Crystal record: Ta4Nb4Mo (I4/mmm)

The starting structure is a calculated one from the Alexandria database (agm006051815).

r2SCAN: meta-GGA DFT (VASP), gave the structure
PBEsol: plane-wave DFT (VASP), relaxed for itself
PET-OMat-S: machine-learned potential, relaxed for itself

Computing times, on virtual CPUs of a shared Intel Xeon server
Method | k-points | One run
r2SCAN (VASP) | 9×9×9 | not given
r2SCAN (GPAW) | 9×9×9 | 12 min on 8 CPUs
PBEsol (VASP) | 9×9×9 | not given
MS-B86bl (VASP) | 9×9×9 | not given
PET-OMat-S | n/a | under 1 s on 1 CPU
PBEsol+DMFT (w2dynamics) | 12×12×12 | not given
One run is the wall time to compute the 9-atom cell from scratch, at fixed geometry with those k-points, plus any analysis of its bands, orbitals and charges, which differs between methods. DMFT's k-points and times are for primitive cells, which can have fewer atoms, and one run covers its bands and all the iterations of its loop.

The density of states is a broadened average over interpolated bands, and can be 20% or more from the value at the Fermi level itself.

Tetragonal, I4/mmm (No. 139), with a = 9.875 Å, c = 3.271 Å
Nb 8i (0, 0.335, 0)
Mo 2a (0, 0, 0)
Ta 8h (0.338, 0.338, 0)

At 0 K, PET-OMat-S finds no imaginary vibration in a supercell of 36 atoms.

Formation energy (eV/atom): r2SCAN gives −0.049, PBEsol gives −0.049, PET-OMat-S gives −0.043
Volume per atom (Å³): r2SCAN gives 17.72, PBEsol gives 17.28, PET-OMat-S gives 17.94
Bulk modulus (GPa): PET-OMat-S gives 184
Density of states at E_F (states/eV per atom): r2SCAN gives 1.16, PBEsol gives 1.18

It has no band gap in r2SCAN, and the states at the Fermi level are mainly Nb d and Ta d. Dynamical mean-field theory (PBEsol+DMFT in w2dynamics; U = 3.2 eV and J = 0.53 eV on Mo d; U = 3 eV and J = 0.48 eV on Nb d) describes the paramagnet at 600 K. Such results depend on U and J. The paramagnet is a Fermi liquid. It has a mass enhancement of 1.1 and no large unscreened d moment.